Relaxed structures: MnCu3Al4

Films of MnCu3Al4 with (110) faces were cut to different thicknesses. Each has the bulk's composition, and bare surfaces. The in-plane lattice was held at the bulk's, and all atoms relaxed.

MnCu3Al4 (P4/mmm), spin-polarized, relaxed in PBEsol:
{"group": "P4/mmm", "cell": {"a": 2.908, "c": 12.015}, "sites": [["Al", "2h", 0.5, 0.5, 0.1151], ["Al", "2h", 0.5, 0.5, 0.3709], ["Cu", "1b", 0, 0, 0.5], ["Cu", "2g", 0, 0, 0.2454], ["Mn", "1a", 0, 0, 0]]}

The (110) surface of MnCu3Al4 (P4/mmm), 4.1 Å film, spin-polarized, relaxed in r2SCAN:
16
Lattice="12.7623 0 0 0 4.0484 0 0 0 15.0561" pbc="T T F"
Al 4.953 0 6.352
Al 7.81 0 6.352
Cu 3.587 2.024 6.468
Cu 6.381 2.024 6.509
Cu 9.175 2.024 6.468
Al 2.044 0 6.573
Al 10.718 0 6.573
Mn 0 2.024 6.615
Mn 0 0 8.441
Cu 6.381 0 8.547
Al 2.044 2.024 8.483
Al 10.718 2.024 8.483
Cu 3.587 0 8.588
Cu 9.175 0 8.588
Al 4.953 2.024 8.704
Al 7.81 2.024 8.704

The (110) surface of MnCu3Al4 (P4/mmm), 4.1 Å film, spin-polarized, relaxed in PBEsol:
16
Lattice="12.0155 0 0 0 4.1123 0 0 0 15.0561" pbc="T T F"
Al 4.574 0 6.431
Al 7.442 0 6.431
Cu 3.173 2.056 6.437
Cu 6.008 2.056 6.439
Cu 8.842 2.056 6.437
Al 1.692 0 6.489
Al 10.324 0 6.489
Mn 0 2.056 6.67
Mn 0 0 8.386
Cu 3.173 0 8.619
Cu 6.008 0 8.617
Cu 8.842 0 8.619
Al 1.692 2.056 8.567
Al 4.574 2.056 8.625
Al 7.442 2.056 8.625
Al 10.324 2.056 8.567

The (110) surface of MnCu3Al4 (P4/mmm), 6.2 Å film, spin-polarized, relaxed in r2SCAN:
24
Lattice="12.7623 0 0 0 4.0484 0 0 0 17.1122" pbc="T T F"
Al 4.907 0 6.359
Al 7.856 0 6.359
Al 1.882 0 6.549
Al 10.881 0 6.549
Cu 3.419 2.024 6.545
Cu 6.381 2.024 6.457
Cu 9.343 2.024 6.545
Mn 0 2.024 6.607
Mn 0 0 8.556
Cu 3.483 0 8.556
Cu 6.381 0 8.556
Cu 9.279 0 8.556
Al 1.846 2.024 8.556
Al 4.934 2.024 8.556
Al 7.828 2.024 8.556
Al 10.916 2.024 8.556
Mn 0 2.024 10.505
Al 1.882 0 10.564
Al 10.881 0 10.564
Cu 3.419 2.024 10.567
Cu 9.343 2.024 10.567
Cu 6.381 2.024 10.655
Al 4.907 0 10.753
Al 7.856 0 10.753

The (110) surface of MnCu3Al4 (P4/mmm), 6.2 Å film, spin-polarized, relaxed in PBEsol:
24
Lattice="12.0155 0 0 0 4.1123 0 0 0 17.1122" pbc="T T F"
Al 1.581 0 6.443
Al 4.551 0 6.352
Al 7.465 0 6.352
Al 10.434 0 6.443
Cu 3.065 2.056 6.459
Cu 6.008 2.056 6.472
Cu 8.95 2.056 6.459
Mn 0 2.056 6.648
Mn 0 0 8.556
Cu 3.137 0 8.556
Cu 6.008 0 8.556
Cu 8.879 0 8.556
Al 1.619 2.056 8.556
Al 4.549 2.056 8.556
Al 7.467 2.056 8.556
Al 10.396 2.056 8.556
Mn 0 2.056 10.464
Cu 6.008 2.056 10.64
Al 1.581 0 10.669
Al 10.434 0 10.669
Cu 3.065 2.056 10.653
Cu 8.95 2.056 10.653
Al 4.551 0 10.76
Al 7.465 0 10.76

The (110) surface of MnCu3Al4 (P4/mmm), 8.2 Å film, spin-polarized, relaxed in r2SCAN:
32
Lattice="12.7623 0 0 0 4.0484 0 0 0 19.1683" pbc="T T F"
Al 4.865 0 6.364
Al 7.897 0 6.364
Al 1.859 0 6.531
Al 10.904 0 6.531
Cu 3.369 2.024 6.527
Cu 6.381 2.024 6.486
Cu 9.393 2.024 6.527
Mn 0 2.024 6.573
Cu 6.381 0 8.509
Al 4.897 2.024 8.524
Al 7.866 2.024 8.524
Mn 0 0 8.567
Cu 3.395 0 8.595
Cu 9.367 0 8.595
Al 1.772 2.024 8.567
Al 10.99 2.024 8.567
Al 1.772 0 10.601
Al 4.897 0 10.644
Al 7.866 0 10.644
Al 10.99 0 10.601
Mn 0 2.024 10.601
Cu 3.395 2.024 10.573
Cu 9.367 2.024 10.573
Cu 6.381 2.024 10.66
Mn 0 0 12.596
Cu 3.369 0 12.641
Cu 9.393 0 12.641
Al 1.859 2.024 12.638
Al 10.904 2.024 12.638
Cu 6.381 0 12.683
Al 4.865 2.024 12.804
Al 7.897 2.024 12.804

The (110) surface of MnCu3Al4 (P4/mmm), 8.2 Å film, spin-polarized, relaxed in PBEsol:
32
Lattice="12.0155 0 0 0 4.1123 0 0 0 19.1683" pbc="T T F"
Al 4.537 0 6.324
Al 7.479 0 6.324
Al 1.566 0 6.443
Al 10.45 0 6.443
Cu 6.008 2.056 6.42
Cu 3.032 2.056 6.469
Cu 8.984 2.056 6.469
Mn 0 2.056 6.66
Cu 3.12 0 8.544
Cu 8.896 0 8.544
Al 4.552 2.056 8.481
Al 7.463 2.056 8.481
Mn 0 0 8.568
Cu 6.008 0 8.55
Al 1.574 2.056 8.581
Al 10.442 2.056 8.581
Al 1.574 0 10.587
Al 10.442 0 10.587
Mn 0 2.056 10.6
Cu 3.12 2.056 10.624
Cu 6.008 2.056 10.618
Cu 8.896 2.056 10.624
Al 4.552 0 10.687
Al 7.463 0 10.687
Mn 0 0 12.508
Cu 3.032 0 12.7
Cu 6.008 0 12.748
Cu 8.984 0 12.7
Al 1.566 2.056 12.725
Al 10.45 2.056 12.725
Al 4.537 2.056 12.845
Al 7.479 2.056 12.845

The (110) surface of MnCu3Al4 (P4/mmm), 10.3 Å film, spin-polarized, relaxed in r2SCAN:
40
Lattice="12.7623 0 0 0 4.0484 0 0 0 21.2244" pbc="T T F"
Al 4.87 0 6.413
Al 7.892 0 6.413
Al 1.841 0 6.509
Al 10.922 0 6.509
Mn 0 2.024 6.555
Cu 3.358 2.024 6.563
Cu 6.381 2.024 6.552
Cu 9.405 2.024 6.563
Mn 0 0 8.538
Cu 3.334 0 8.597
Cu 6.381 0 8.577
Cu 9.428 0 8.597
Al 1.735 2.024 8.563
Al 4.851 2.024 8.554
Al 7.911 2.024 8.554
Al 11.027 2.024 8.563
Al 1.684 0 10.612
Al 4.844 0 10.612
Al 7.918 0 10.612
Al 11.078 0 10.612
Mn 0 2.024 10.612
Cu 3.295 2.024 10.612
Cu 6.381 2.024 10.612
Cu 9.468 2.024 10.612
Cu 3.334 0 12.627
Cu 6.381 0 12.647
Cu 9.428 0 12.627
Mn 0 0 12.686
Al 1.735 2.024 12.662
Al 4.851 2.024 12.671
Al 7.911 2.024 12.671
Al 11.027 2.024 12.662
Al 1.841 0 14.715
Al 10.922 0 14.715
Mn 0 2.024 14.669
Cu 3.358 2.024 14.662
Cu 6.381 2.024 14.673
Cu 9.405 2.024 14.662
Al 4.87 0 14.812
Al 7.892 0 14.812

The (110) surface of MnCu3Al4 (P4/mmm), 10.3 Å film, spin-polarized, relaxed in PBEsol:
40
Lattice="12.0155 0 0 0 4.1123 0 0 0 21.2244" pbc="T T F"
Al 4.534 0 6.302
Al 7.482 0 6.302
Al 1.577 0 6.442
Al 10.438 0 6.442
Cu 6.008 2.056 6.43
Cu 3.033 2.056 6.455
Cu 8.982 2.056 6.455
Mn 0 2.056 6.654
Cu 6.008 0 8.514
Al 4.535 2.056 8.475
Al 7.48 2.056 8.475
Mn 0 0 8.551
Cu 3.09 0 8.559
Cu 8.926 0 8.559
Al 1.558 2.056 8.582
Al 10.458 2.056 8.582
Al 1.517 0 10.612
Al 4.545 0 10.612
Al 7.471 0 10.612
Al 10.499 0 10.612
Mn 0 2.056 10.612
Cu 3.089 2.056 10.612
Cu 6.008 2.056 10.612
Cu 8.926 2.056 10.612
Al 1.558 2.056 12.643
Al 10.458 2.056 12.643
Mn 0 0 12.674
Cu 3.09 0 12.666
Cu 6.008 0 12.71
Cu 8.926 0 12.666
Al 4.535 2.056 12.749
Al 7.48 2.056 12.749
Mn 0 2.056 14.571
Al 1.577 0 14.782
Al 10.438 0 14.782
Cu 3.033 2.056 14.77
Cu 6.008 2.056 14.795
Cu 8.982 2.056 14.77
Al 4.534 0 14.922
Al 7.482 0 14.922
